Crystal record: MnFe6Pt2Pd (P4mm)

MnFe6Pt2Pd was modelled from MnFe6Pt2Ni (P4mm; itself made from Fe3Ni2 by substitution) by replacing Ni by Pd.

How was it computed?
PBEsol: plane-wave DFT (VASP), gave the structure
PET-OMat-S: machine-learned potential, relaxed for itself

Computing times, on virtual CPUs of a shared server
Method | k-points | One run
PBEsol (VASP) | 11×11×2 | 2.4 min on 16 CPUs
PET-OMat-S | n/a | under 1 s on 1 CPU
One run is the wall time to compute the 10-atom cell from scratch, at fixed geometry with those k-points, plus any analysis of its bands, orbitals and charges, which differs between methods.

The density of states is a broadened average over interpolated bands, and can be 20% or more from the value at the Fermi level itself. The formation energy's elemental references include antiferromagnetic fcc Mn. The spins were started parallel, and another order may lie lower.

Where are the atoms?
The crystal is tetragonal (P4mm). Its primitive cell in POSCAR format:
MnFe6Pt2Pd
1.0
2.7061 0 0
0 2.7061 0
0 0 16.8139
Mn Fe Pd Pt
1 6 1 2
Direct
0.5 0.5 0.8131
0 0 0.899
0 0 0.0742
0 0 0.291
0 0 0.5095
0 0 0.7278
0.5 0.5 0.9848
0.5 0.5 0.1806
0.5 0.5 0.4
0.5 0.5 0.6202

What is known of its stability?
At 0 K, PET-OMat-S finds no imaginary vibration in a supercell of 40 atoms.

What does the calculation predict?
Property | PBEsol | PET-OMat-S
Formation energy (eV/atom) | −0.038 | −0.061
Spin moment per atom (μB) | 1.66 | n/a
Volume per atom (Å³) | 12.31 | 12.95
Bulk modulus (GPa) | n/a | 173
Density of states at E_F (states/eV per atom) | 0.89 | n/a

It has no band gap in PBEsol, and the states at the Fermi level are mainly Fe d. Local-orbital PBE in the program CP2K has no result, as it didn't converge within the allowed steps.